Computed properties of TiNbAl2 (I4/mmm)

TiNbAl2 was built from TiTaAl2 (I4/mmm; itself made from TiAl by substitution) by replacing Ta by Nb.

How was it computed?
We optimised the atoms and lattice with plane-wave PBEsol, keeping the symmetry. For comparison we relaxed it with the machine-learned potential PET-OMat-S.

Computing times, on virtual CPUs of a shared Intel Xeon (Granite Rapids) server
Method | k-points | One run
PBEsol | 13×13×13 | 41 s on 1 CPU
r2SCAN | 13×13×13 | 69 s on 1 CPU
PET-OMat-S | n/a | under 1 s on 1 CPU
One run is the wall time to compute the 4-atom cell from scratch, at fixed geometry with those k-points, plus any analysis of its bands, orbitals and charges, which differs between methods.

The plasma energy is the unscreened one, from the bands' slopes on the Fermi surface, which was sampled on a fine grid of its own, and not on the k-mesh. It is not the plasmon's energy, which is shifted by transitions between bands. Among metals that have been measured, Drude fits to optical data mostly come within 10% of such values for simple and noble metals. They are up to about 40% lower for transition metals and their compounds, and lower still for strongly correlated ones. The mean over directions is a root mean square. The resistivity is only the part that phonons cause in a perfect, ordered crystal, by the Boltzmann equation with harmonic phonons and no thermal expansion. In tests, half of 39 compounds measured 1.2 to 2 times PBEsol's, in part from their defects. A third measured more, carbides often several times as much, and a few somewhat less. The mean over directions is the inverse of the mean conductivity, and is near a polycrystal's value.

Where are the atoms?
data_TiNbAl2
_symmetry_space_group_name_H-M 'I4/mmm'
_symmetry_Int_Tables_number 139
_cell_length_a 3.949
_cell_length_b 3.949
_cell_length_c 8.217
_cell_angle_alpha 90
_cell_angle_beta 90
_cell_angle_gamma 90
loop_
_atom_site_label
_atom_site_fract_x
_atom_site_fract_y
_atom_site_fract_z
Al1 0 0.5 0.25
Ti1 0 0 0
Nb1 0 0 0.5

What is known of its stability?
At 0 K, PBEsol finds no imaginary vibration in a supercell of 108 atoms.

What does the calculation predict?
Method | Formation energy (eV/atom) | Volume per atom (Å³) | Resistivity from phonons at 300 K (mean over directions), in μΩ cm | Drude plasma energy (mean over directions), in eV
PBEsol | −0.388 | 16.02 | 24.8 | 4.73
PET-OMat-S | −0.392 | 16.50 | n/a | n/a

It has no band gap in PBEsol, and the states at the Fermi level are mainly Ti d and Nb d.